Computed properties of ZrMo2WTe8 (Pm)

This crystal was modelled from ZrMo3Te8 (Pm; itself made from MoTe2 by substitution) by replacing 33.3% of the Mo by W in an ordered pattern.

We optimised the atoms and lattice with plane-wave rVV10 in the DFT code, keeping the symmetry. We then ran r2SCAN+SOC on the result.

Computing times, on virtual CPUs of a shared Intel Xeon (Granite Rapids) server
Method | k-points | One run
rVV10 | 5×9×2 | 4.8 min on 1 CPU
r2SCAN+SOC | 5×9×2 | 14 min on 4 CPUs
One run is the wall time to compute the 12-atom cell from scratch, at fixed geometry with those k-points, plus any analysis of its bands, orbitals and charges, which differs between methods.

A machine-learned potential finds that this structure, once disturbed, distorts and gains at least 19 meV per atom. The density of states is a broadened average over interpolated bands, and can be 20% or more from the value at the Fermi level itself. The geometry comes from the rVV10 functional, which tends to make lattice constants too large, by up to about 3%.

The crystal is monoclinic (Pm). Its primitive cell in POSCAR format:
ZrMo2WTe8
1.0
-0.4207 0 -6.6021
0 3.5885 0
13.8197 0 -0.0005
Zr W Mo Te
1 1 2 8
Direct
0.7041 0.5 0.4952
0.1666 0.5 0.0081
0.8095 0 0.9932
0.3219 0 0.503
0.5749 0.5 0.1027
0.3996 0 0.8976
0.0872 0 0.1512
0.892 0.5 0.8504
0.559 0 0.3424
0.4362 0.5 0.6507
0.0819 0.5 0.3894
0.9671 0 0.6162

Method | Formation energy (eV/atom) | Volume per atom (Å³) | Density of states within 0.4 eV of E_F (states/eV per atom)
rVV10 | −0.223 | 27.28 | 0.51
r2SCAN+SOC | n/a | n/a | 0.46

It has no band gap in rVV10, and the states at the Fermi level are mainly Te p and Mo d.